Relaxed structures: MoWSe4

The amount of Cr in a sheet of MoWSe4 was varied, by putting it in place of one W atom in cells of 48 and 24 atoms. In each cell the atoms and the in-plane lattice relaxed.

Cr substituting for W in a sheet of MoWSe4, 12.5% Cr, relaxed in PBEsol (doubtful):
48
Lattice="13.0548 0 0 -6.5274 11.3067 0 0 0 16.3585" pbc="T T F"
Se 1.632 0.945 6.505
Se 4.892 0.949 6.508
Se 8.159 0.944 6.513
Se 11.426 0.949 6.508
Se 6.521 3.766 6.509
Se 9.797 3.766 6.509
Se -1.631 6.597 6.506
Se 4.894 6.597 6.506
Se 8.159 6.595 6.511
Se -3.263 9.42 6.511
Se 0.003 9.415 6.509
Se 3.26 9.415 6.509
Se 6.526 9.42 6.511
Se 0.06 3.802 6.564
Se 3.203 3.802 6.564
Se 1.632 6.524 6.566
Mo 0.006 1.879 8.179
Mo 3.257 1.879 8.179
Mo 6.524 1.882 8.179
Mo 9.795 1.882 8.179
W -1.63 4.72 8.179
Cr 1.632 4.714 8.179
W 4.893 4.72 8.179
W 8.159 4.713 8.179
Mo -3.262 7.532 8.179
Mo -0.003 7.528 8.179
Mo 3.267 7.528 8.179
Mo 6.526 7.532 8.179
W -4.896 10.371 8.179
W -1.63 10.37 8.179
W 1.632 10.365 8.179
W 4.894 10.37 8.179
Se 8.159 0.944 9.846
Se 0.06 3.802 9.794
Se 3.203 3.802 9.794
Se 1.632 6.524 9.793
Se 8.159 6.595 9.848
Se -3.263 9.42 9.848
Se 6.526 9.42 9.848
Se 1.632 0.945 9.854
Se 4.892 0.949 9.85
Se 11.426 0.949 9.85
Se 6.521 3.766 9.85
Se 9.797 3.766 9.85
Se -1.631 6.597 9.853
Se 4.894 6.597 9.853
Se 0.003 9.415 9.85
Se 3.26 9.415 9.85

Cr substituting for W in a sheet of MoWSe4, 25% Cr, relaxed in PBEsol (doubtful):
24
Lattice="6.5142 5.6418 0 -6.5142 5.6418 0 0 0 16.3585" pbc="T T F"
Se -3.256 3.751 6.504
Se -4.886 6.582 6.505
Se -1.633 6.588 6.502
Se 4.89 6.588 6.502
Se -0.001 9.393 6.504
Se 0.057 3.797 6.563
Se 3.2 3.797 6.563
Se 1.629 6.512 6.565
Mo 0.005 1.876 8.179
W -4.886 4.701 8.179
W -1.633 4.712 8.179
Cr 1.629 4.705 8.179
W 4.89 4.712 8.179
Mo -3.262 7.517 8.179
Mo -0.007 7.513 8.179
Mo 3.264 7.513 8.179
Se 0.057 3.797 9.795
Se 3.2 3.797 9.795
Se 1.629 6.512 9.794
Se -3.256 3.751 9.854
Se -4.886 6.582 9.854
Se -1.633 6.588 9.857
Se 4.89 6.588 9.857
Se -0.001 9.393 9.854
